Relaxed structures: LaRuSi2

In LaRuSi2, one La atom in 8 was replaced by Y, Ba or Ce. All runs used one cell of 32 atoms, in which the atoms and the lattice relaxed.

Y substituting for La in LaRuSi2 (P21/m), 1 in 8, relaxed in r2SCAN:
32
Lattice="-2.6956 0 -8.1587 9.0601 0 0.0144 4.5301 -8.2023 0.0072" pbc="T T T"
Si 8.663 -7.159 -7.386
Si 4.052 -7.136 -7.389
Si -0.397 -3.094 -7.4
Si 4.052 -3.117 -7.389
Y 1.856 -5.126 -6.47
La 6.406 -5.126 -6.507
La 1.879 -1.02 -6.515
La 6.409 -1.031 -6.508
Ru 3.92 -7.152 -4.981
Ru 8.465 -7.166 -4.975
Ru 3.92 -3.101 -4.981
Ru 8.465 -3.087 -4.975
Si 6.229 -7.173 -4.127
Si 10.758 -7.167 -4.132
Si 1.697 -3.086 -4.146
Si 6.229 -3.079 -4.127
Si 4.679 -5.126 -4.003
Si 9.212 -5.126 -4.014
Si 0.126 -1.02 -4.036
Si 4.656 -1.031 -4.028
Ru 2.445 -5.126 -3.177
Ru 6.973 -5.126 -3.155
Ru 2.429 -1.026 -3.18
Ru 6.959 -1.025 -3.173
La 4.491 -7.185 -1.626
La 9.023 -7.175 -1.622
La 4.491 -3.068 -1.626
La 9.023 -3.078 -1.622
Si 6.774 -5.126 -0.723
Si 11.36 -5.126 -0.721
Si 2.27 -1.02 -0.745
Si 6.8 -1.031 -0.738

Y substituting for La in LaRuSi2 (P21/m), 1 in 8, relaxed in PBEsol:
32
Lattice="-2.6694 0 -8.0832 8.9899 0 0.0084 4.4949 -8.1525 0.0042" pbc="T T T"
Si 4.028 -7.098 -7.33
Si 8.599 -7.12 -7.329
Si -0.391 -3.071 -7.338
Si 4.028 -3.093 -7.33
La 6.359 -5.095 -6.452
La 1.868 -1.015 -6.458
La 6.363 -1.023 -6.453
Y 1.845 -5.095 -6.422
Ru 3.888 -7.109 -4.94
Ru 8.395 -7.123 -4.938
Ru 3.888 -3.082 -4.94
Ru 8.395 -3.067 -4.938
Si 6.179 -7.131 -4.096
Si 10.673 -7.125 -4.105
Si 1.683 -3.065 -4.113
Si 6.179 -3.06 -4.096
Si 4.651 -5.095 -3.962
Si 9.146 -5.095 -3.98
Si 0.13 -1.013 -3.995
Si 4.625 -1.025 -3.991
Ru 2.433 -5.095 -3.148
Ru 6.928 -5.095 -3.129
Ru 2.417 -1.02 -3.147
Ru 6.912 -1.018 -3.143
La 4.459 -7.141 -1.611
La 8.955 -7.131 -1.612
La 8.955 -3.06 -1.612
La 4.459 -3.05 -1.611
Si 6.723 -5.095 -0.722
Si 11.271 -5.095 -0.722
Si 2.253 -1.013 -0.736
Si 6.748 -1.025 -0.731

Y substituting for La in LaRuSi2 (P21/m), 1 in 8, relaxed in HSE06:
32
Lattice="-2.6647 0 -8.099 9.0038 0 -0.0014 4.5019 -8.1931 -0.0007" pbc="T T T"
Si 8.624 -7.152 -7.341
Si 4.046 -7.131 -7.339
Si -0.379 -3.089 -7.34
Si 4.046 -3.111 -7.339
La 6.388 -5.121 -6.467
La 1.889 -1.019 -6.468
La 6.391 -1.029 -6.468
Y 1.87 -5.121 -6.421
Ru 8.418 -7.16 -4.947
Ru 3.9 -7.144 -4.948
Ru 3.9 -3.097 -4.948
Ru 8.418 -3.081 -4.947
Si 6.2 -7.165 -4.104
Si 10.701 -7.161 -4.113
Si 1.697 -3.08 -4.112
Si 6.2 -3.077 -4.104
Si 4.652 -5.121 -3.99
Si 9.157 -5.121 -4.008
Si 0.128 -1.017 -4.015
Si 4.63 -1.031 -4.016
Ru 2.436 -5.121 -3.167
Ru 6.938 -5.121 -3.153
Ru 2.423 -1.022 -3.17
Ru 6.925 -1.026 -3.17
La 4.456 -7.178 -1.631
La 8.959 -7.167 -1.633
La 4.456 -3.064 -1.631
La 8.959 -3.074 -1.633
Si 2.254 -1.018 -0.754
Si 6.756 -1.03 -0.755
Si 6.732 -5.121 -0.742
Si 11.287 -5.121 -0.746

Ba substituting for La in LaRuSi2 (P21/m), 1 in 8, relaxed in r2SCAN:
32
Lattice="-2.713 0 -8.2145 9.1519 0 0.0035 4.576 -8.2259 0.0018" pbc="T T T"
Si 4.203 -7.239 -7.464
Si 8.665 -7.229 -7.462
Si -0.487 -3.053 -7.466
Si 4.203 -3.043 -7.464
Ba 1.903 -5.141 -6.643
La 1.895 -1.047 -6.552
La 6.483 -5.141 -6.547
La 6.471 -1.01 -6.55
Ru 3.995 -7.218 -4.998
Ru 8.541 -7.224 -4.997
Ru 3.995 -3.065 -4.998
Ru 8.541 -3.059 -4.997
Si 1.726 -3.081 -4.153
Si 6.305 -7.205 -4.148
Si 10.878 -7.201 -4.15
Si 9.276 -5.141 -4.072
Si 6.305 -3.077 -4.148
Si 4.707 -5.141 -4.049
Si 0.147 -1.024 -4.029
Si 4.723 -1.032 -4.027
Ru 2.447 -5.141 -3.198
Ru 7.042 -5.141 -3.213
Ru 2.465 -1.035 -3.183
Ru 7.041 -1.022 -3.181
La 9.108 -7.204 -1.656
La 9.108 -3.079 -1.656
La 4.543 -7.179 -1.645
La 4.543 -3.103 -1.645
Si 6.924 -5.141 -0.789
Si 11.382 -5.141 -0.777
Si 2.293 -1.035 -0.746
Si 6.868 -1.022 -0.744

Ba substituting for La in LaRuSi2 (P21/m), 1 in 8, relaxed in PBEsol:
32
Lattice="-2.6867 0 -8.1279 9.0772 0 -0.0011 4.5386 -8.1746 -0.0005" pbc="T T T"
Si 4.172 -7.189 -7.388
Si 8.596 -7.18 -7.389
Si -0.482 -3.039 -7.388
Si 4.172 -3.029 -7.388
Ba 1.89 -5.109 -6.578
La 6.432 -5.109 -6.484
La 1.881 -1.04 -6.489
La 6.42 -1.004 -6.49
Ru 3.957 -7.171 -4.953
Ru 8.468 -7.179 -4.954
Ru 3.957 -3.047 -4.953
Ru 8.468 -3.04 -4.954
Si 6.25 -7.16 -4.112
Si 10.786 -7.154 -4.121
Si 1.709 -3.064 -4.12
Si 6.25 -3.059 -4.112
Si 4.676 -5.109 -4.004
Si 9.209 -5.109 -4.033
Si 0.152 -1.018 -3.983
Si 4.691 -1.026 -3.983
Ru 2.436 -5.109 -3.163
Ru 6.992 -5.109 -3.179
Ru 2.453 -1.029 -3.151
Ru 6.992 -1.014 -3.151
La 9.037 -7.162 -1.641
La 4.508 -7.135 -1.625
La 4.508 -3.083 -1.625
La 9.037 -3.057 -1.641
Si 6.875 -5.109 -0.775
Si 11.287 -5.109 -0.768
Si 2.275 -1.028 -0.738
Si 6.813 -1.015 -0.739

Ba substituting for La in LaRuSi2 (P21/m), 1 in 8, relaxed in HSE06:
32
Lattice="-2.6952 0 -8.1678 9.1048 0 -0.0008 4.5524 -8.1922 -0.0004" pbc="T T T"
Si 4.184 -7.207 -7.417
Si 8.629 -7.197 -7.416
Si -0.476 -3.043 -7.416
Si 4.184 -3.034 -7.417
Ba 1.901 -5.12 -6.597
La 6.461 -5.12 -6.503
La 1.892 -1.04 -6.509
La 6.445 -1.008 -6.509
Ru 3.976 -7.191 -4.966
Ru 8.498 -7.199 -4.966
Ru 3.976 -3.049 -4.966
Ru 8.498 -3.041 -4.966
Si 6.279 -7.177 -4.125
Si 10.827 -7.17 -4.133
Si 9.224 -5.12 -4.066
Si 1.722 -3.07 -4.132
Si 6.279 -3.063 -4.125
Si 4.678 -5.12 -4.035
Si 0.148 -1.02 -4.005
Si 4.701 -1.028 -4.006
Ru 2.435 -5.12 -3.189
Ru 7.007 -5.12 -3.206
Ru 2.457 -1.033 -3.172
Ru 7.009 -1.015 -3.173
La 9.055 -7.171 -1.659
La 9.055 -3.069 -1.659
La 4.516 -7.145 -1.647
La 4.516 -3.096 -1.647
Si 6.885 -5.12 -0.793
Si 11.324 -5.12 -0.782
Si 2.278 -1.031 -0.75
Si 6.83 -1.017 -0.751
